Computed properties of Na2S5 (C2/m)

This crystal was derived from Rb2Te5 (C2/m) by replacing Rb by Na, then replacing Te by S.

Our DFT code relaxed the cell in r2SCAN, with our DFT code's soft PAW datasets, plane waves to 500 eV, Gaussian smearing of 0.1 eV. A copy was also relaxed with the hybrid HSE06 (our DFT code) and PBEsol (our DFT code).

Computing times, on virtual CPUs of a shared Intel Xeon server
Method | k-points | One run
r2SCAN (our DFT code) | 6×6×7 | 1.7 min on 1 CPU
PBEsol (our DFT code) | 6×6×7 | 69 s on 1 CPU
TPSS (VASP) | 6×6×7 | not given
HSE06 (our DFT code) | 3×3×3 | 92 s on 1 CPU
One run is the wall time to compute the 7-atom cell from scratch, at fixed geometry with those k-points, plus any analysis of its bands, orbitals and charges, which differs between methods. Semilocal runs correct the energies, forces and stresses of HSE06 (our DFT code) for a coarse k-mesh, and a single run's time leaves them out.

A machine-learned potential finds that this structure, once disturbed, distorts and gains at least 92 meV per atom. The formation energy's elemental references include the S8 molecule. The HSE06 k-mesh is coarse, which can put its gap about 0.05 eV off.

The crystal is monoclinic (C2/m). Its primitive cell in JSON:
{"lattice_angstrom": [[4.539, -3.7207, 0.1477], [4.539, 3.7207, 0.1477], [-1.8787, 0.0, 4.284]], "species": ["Na", "Na", "S", "S", "S", "S", "S"], "fractional": [[0.316, 0.316, 0.6475], [0.684, 0.684, 0.3525], [0.0, 0.0, 0.0], [0.8462, 0.316, 0.7231], [0.1538, 0.684, 0.2769], [0.684, 0.1538, 0.2769], [0.316, 0.8462, 0.7231]]}

At 0 K, r2SCAN finds it unstable, with imaginary vibration at the zone centre (down to 136i cm⁻¹).

Property | r2SCAN | HSE06 | PBEsol
Band gap (eV) | 1.36 | 1.98 | 1.08
Formation energy (eV/atom) | −0.526 | −0.412 | −0.480
Volume per atom (Å³) | 20.97 | 21.11 | 20.16
Bulk modulus (GPa) | n/a | n/a | 29
Harmonic-mean electron mass (m_e) | 0.825 | 0.677 | n/a
Harmonic-mean hole mass (m_e) | 0.50 | 0.52 | 0.46

In r2SCAN the gap is indirect; the valence edge is mainly S p; the conduction edge is mainly S p.